Relaxed structures: MgAgCl3

In MgAgCl3, one Mg atom in 6 was replaced by Al or Cu. All runs used one cell of 30 atoms, in which the atoms and the lattice relaxed.

Al substituting for Mg in MgAgCl3 (P-31m), 1 in 6, relaxed in r2SCAN (VASP):
{"group": "R32", "cell": {"a": 11.41, "c": 18.565}, "sites": [["Ag", "18f", 0.0042, 0.6595, 0.4109], ["Al", "3b", 0, 0, 0.5], ["Cl", "18f", 0.0688, 0.2044, 0.7537], ["Cl", "18f", 0.0823, 0.194, 0.4271], ["Cl", "18f", 0.0828, 0.2092, 0.0907], ["Mg", "6c", 0, 0, 0.1671], ["Mg", "9e", 0, 0.3314, 0.5]]}

Al substituting for Mg in MgAgCl3 (P-31m), 1 in 6, relaxed in PBEsol (VASP):
{"group": "R32", "cell": {"a": 11.331, "c": 18.256}, "sites": [["Ag", "18f", 0.003, 0.6605, 0.413], ["Al", "3b", 0, 0, 0.5], ["Cl", "18f", 0.0731, 0.2059, 0.7527], ["Cl", "18f", 0.084, 0.2097, 0.0894], ["Cl", "18f", 0.0844, 0.1963, 0.4256], ["Mg", "6c", 0, 0, 0.1672], ["Mg", "9e", 0, 0.3319, 0.5]]}

Cu substituting for Mg in MgAgCl3 (P-31m), 1 in 6, spin-polarized, relaxed in r2SCAN (VASP):
30
Lattice="-6.6673 -0.0124 -6.084 3.3366 5.6211 -6.0756 3.3341 -5.6415 -6.095" pbc="T T T"
Ag -0.015 0.016 -16.713
Ag -0.097 -0.067 -13.618
Cl 4.163 -0.035 -13.63
Cl 1.17 2.073 -13.605
Cl -2.128 3.479 -13.601
Cl -2.17 -3.423 -13.454
Cl 1.265 -2.148 -13.544
Mg -0.05 3.729 -12.16
Mg -0.009 -3.726 -12.048
Cl -1.271 2.059 -10.755
Cl 2.636 0.033 -10.744
Cl -1.146 -2.103 -10.635
Ag 0.158 -0.008 -10.6
Cl 1.118 -2.09 -7.61
Ag -0.185 0.005 -7.625
Cl 4.089 -0.106 -7.466
Cl -2.664 0.047 -7.492
Cl 1.243 2.073 -7.472
Mg -0.019 -3.715 -6.201
Cu 3.323 -1.834 -6.074
Mg 3.32 1.857 -6.073
Mg 0.024 3.741 -6.063
Cl 2.139 -3.416 -4.789
Cl -1.293 -2.141 -4.701
Cl 2.551 -0.111 -4.684
Ag 0.069 -0.06 -4.609
Cl -4.19 -0.029 -4.606
Cl -1.196 2.081 -4.621
Cl 2.103 3.487 -4.625
Ag -0.013 0.054 -1.513

Cu substituting for Mg in MgAgCl3 (P-31m), 1 in 6, spin-polarized, relaxed in PBEsol (VASP):
30
Lattice="-6.5844 -0.0119 -6.0306 3.2999 5.5773 -6.0279 3.2987 -5.599 -6.0477" pbc="T T T"
Ag -0.013 0.001 -16.607
Cl 1.245 -2.116 -13.453
Ag -0.074 -0.046 -13.484
Cl 4.135 -0.034 -13.53
Cl 1.173 2.059 -13.514
Cl -2.097 3.454 -13.506
Cl -2.151 -3.419 -13.359
Cl -2.514 -0.131 -13.44
Mg 3.32 -1.884 -12.058
Mg -0.036 3.704 -12.062
Mg -0.014 -3.694 -11.961
Cl 2.589 0.039 -10.64
Cl -1.236 2.036 -10.649
Cl -1.152 -2.073 -10.548
Ag 0.145 -0.019 -10.529
Cl 1.135 -2.056 -7.549
Ag -0.162 -0.003 -7.546
Cl -2.606 0.053 -7.447
Cl 1.221 2.051 -7.427
Mg -0.003 -3.682 -6.139
Cu 3.281 -1.832 -6.033
Mg 3.285 1.83 -6.024
Cl 2.132 -3.411 -4.739
Cl -1.261 -2.107 -4.642
Cl 2.498 -0.125 -4.648
Cl -4.15 -0.028 -4.556
Ag 0.059 -0.037 -4.59
Cl -1.189 2.067 -4.562
Cl 2.083 3.463 -4.569
Ag -0.003 0.037 -1.479
